Relaxed structures: AlB4N3P2

In AlB4N3P2, every Al atom was replaced by Ga or In. Each began in the structure of AlB4N3P2, and the atoms and the lattice relaxed within its symmetry.

AlB4N3P2 (Imm2), relaxed in optB88-vdW (VASP):
{"group": "Imm2", "cell": {"a": 3.012, "b": 14.913, "c": 4.206}, "sites": [["Al", "2b", 0, 0.5, 0.0664], ["B", "4d", 0, 0.1063, 0.9569], ["B", "4d", 0, 0.2833, 0.0055], ["N", "2a", 0, 0, 0.8058], ["N", "4d", 0, 0.203, 0.746], ["P", "4d", 0, 0.3854, 0.7306]]}

AlB4N3P2 (Imm2), relaxed in r2SCAN (our DFT code):
{"group": "Imm2", "cell": {"a": 3.004, "b": 14.861, "c": 4.192}, "sites": [["Al", "2b", 0, 0.5, 0.9318], ["B", "4d", 0, 0.1061, 0.0436], ["B", "4d", 0, 0.2832, 0.9948], ["N", "2a", 0, 0, 0.1948], ["N", "4d", 0, 0.203, 0.2539], ["P", "4d", 0, 0.3855, 0.2694]]}

AlB4N3P2 (Imm2), relaxed in MS0 (VASP):
{"group": "Imm2", "cell": {"a": 2.996, "b": 14.885, "c": 4.178}, "sites": [["Al", "2b", 0, 0.5, 0.068], ["B", "4d", 0, 0.1074, 0.958], ["B", "4d", 0, 0.2834, 0.0047], ["N", "2a", 0, 0, 0.8059], ["N", "4d", 0, 0.2032, 0.7446], ["P", "4d", 0, 0.3852, 0.7306]]}

AlB4N3P2 (Imm2), relaxed in vdW-DF-cx (SIESTA):
{"group": "Imm2", "cell": {"a": 2.999, "b": 14.889, "c": 4.21}, "sites": [["Al", "2b", 0, 0.5, 0.0642], ["B", "4d", 0, 0.1058, 0.953], ["B", "4d", 0, 0.283, 0.0112], ["N", "2a", 0, 0, 0.8078], ["N", "4d", 0, 0.2028, 0.7444], ["P", "4d", 0, 0.3849, 0.7304]]}

GaB4N3P2 (Imm2), relaxed in optB88-vdW (VASP):
{"group": "Imm2", "cell": {"a": 3.018, "b": 14.887, "c": 4.228}, "sites": [["B", "4d", 0, 0.1044, 0.9589], ["B", "4d", 0, 0.2831, 0.0075], ["Ga", "2b", 0, 0.5, 0.0467], ["N", "2a", 0, 0, 0.8173], ["N", "4d", 0, 0.2025, 0.7476], ["P", "4d", 0, 0.3838, 0.729]]}

GaB4N3P2 (Imm2), relaxed in r2SCAN (our DFT code):
{"group": "Imm2", "cell": {"a": 3.006, "b": 14.835, "c": 4.209}, "sites": [["B", "4d", 0, 0.1044, 0.9583], ["B", "4d", 0, 0.283, 0.0075], ["Ga", "2b", 0, 0.5, 0.0481], ["N", "2a", 0, 0, 0.8153], ["N", "4d", 0, 0.2025, 0.7479], ["P", "4d", 0, 0.3841, 0.7296]]}

GaB4N3P2 (Imm2), relaxed in MS0 (VASP):
{"group": "Imm2", "cell": {"a": 2.997, "b": 14.809, "c": 4.201}, "sites": [["B", "4d", 0, 0.1052, 0.0402], ["B", "4d", 0, 0.2833, 0.9929], ["Ga", "2b", 0, 0.5, 0.9516], ["N", "2a", 0, 0, 0.1846], ["N", "4d", 0, 0.2026, 0.2535], ["P", "4d", 0, 0.3842, 0.2704]]}

GaB4N3P2 (Imm2), relaxed in vdW-DF-cx (SIESTA):
{"group": "Imm2", "cell": {"a": 3.004, "b": 14.875, "c": 4.228}, "sites": [["B", "4d", 0, 0.1043, 0.955], ["B", "4d", 0, 0.2828, 0.0132], ["Ga", "2b", 0, 0.5, 0.0454], ["N", "2a", 0, 0, 0.8181], ["N", "4d", 0, 0.2023, 0.7462], ["P", "4d", 0, 0.3834, 0.7289]]}

InB4N3P2 (Imm2), unstable to distortion according to a learned potential, relaxed in optB88-vdW (VASP):
{"group": "Imm2", "cell": {"a": 3.102, "b": 15.21, "c": 4.348}, "sites": [["B", "4d", 0, 0.1046, 0.9658], ["B", "4d", 0, 0.2807, 0.9958], ["In", "2b", 0, 0.5, 0.0419], ["N", "2a", 0, 0, 0.8596], ["N", "4d", 0, 0.202, 0.7445], ["P", "4d", 0, 0.3774, 0.7181]]}

InB4N3P2 (Imm2), unstable to distortion according to a learned potential, relaxed in r2SCAN (our DFT code):
{"group": "Imm2", "cell": {"a": 3.093, "b": 15.156, "c": 4.33}, "sites": [["B", "4d", 0, 0.1046, 0.0346], ["B", "4d", 0, 0.2806, 0.0046], ["In", "2b", 0, 0.5, 0.9566], ["N", "2a", 0, 0, 0.1421], ["N", "4d", 0, 0.202, 0.2551], ["P", "4d", 0, 0.3777, 0.2814]]}

InB4N3P2 (Imm2), unstable to distortion according to a learned potential, relaxed in MS0 (VASP):
{"group": "Imm2", "cell": {"a": 3.077, "b": 15.175, "c": 4.318}, "sites": [["B", "4d", 0, 0.1063, 0.9662], ["B", "4d", 0, 0.2811, 0.996], ["In", "2b", 0, 0.5, 0.043], ["N", "2a", 0, 0, 0.861], ["N", "4d", 0, 0.2023, 0.7422], ["P", "4d", 0, 0.3775, 0.7185]]}

InB4N3P2 (Imm2), unstable to distortion according to a learned potential, relaxed in vdW-DF-cx (SIESTA):
{"group": "Imm2", "cell": {"a": 3.075, "b": 15.209, "c": 4.338}, "sites": [["B", "4d", 0, 0.1049, 0.9605], ["B", "4d", 0, 0.2809, 0.0055], ["In", "2b", 0, 0.5, 0.0375], ["N", "2a", 0, 0, 0.8605], ["N", "4d", 0, 0.2019, 0.7422], ["P", "4d", 0, 0.3767, 0.7178]]}
